Crystal record: In4GaSb3As2 (Imm2)

This crystal was derived from In4GaP5 (Imm2; itself made from InP by substitution) by replacing 60% of the P by Sb in an ordered pattern, then replacing P by As.

PBEsol: plane-wave DFT (Quantum ESPRESSO), gave the structure
r2SCANh: hybrid DFT (VASP), at the PBEsol geometry
PET-MAD-S 1.6: machine-learned potential, relaxed for itself

Computing times, on virtual CPUs of a shared server
Method | k-points | One run
PBEsol (Quantum ESPRESSO) | 5×5×5 | 5.4 min on 8 CPUs
SCAN (VASP) | 5×5×5 | not given
r2SCANh (VASP) | 3×3×3 | not given
PET-MAD-S 1.6 | n/a | under 1 s on 1 CPU
One run is the wall time to compute the 10-atom cell from scratch, at fixed geometry with those k-points, plus any analysis of its bands, orbitals and charges, which differs between methods.

Orthorhombic, Imm2 (No. 44), with a = 4.439 Å, b = 22.097 Å, c = 6.237 Å
Sb 4d (0, 0.2993, 0.759), 2b (1/2, 0, 0.223)
As 4d (0, 0.0910, 0.754)
Ga 2a (0, 0, 0.985)
In 4d (0, 0.4031, 0.017), 4d (0, 0.1898, 0.991)

Ga has 2 As at 2.47 and 2 Sb at 2.67 Å.

Band gap (eV): PBEsol gives 0.00, r2SCANh gives 0.42
Formation energy (eV/atom): PBEsol gives −0.120, PET-MAD-S 1.6 gives −0.279
Volume per atom (Å³): PBEsol gives 30.59, PET-MAD-S 1.6 gives 30.89
Bulk modulus (GPa): PET-MAD-S 1.6 gives 48

It has no band gap in PBEsol.

At 0 K, PET-MAD-S 1.6 finds no imaginary vibration in a supercell of 80 atoms.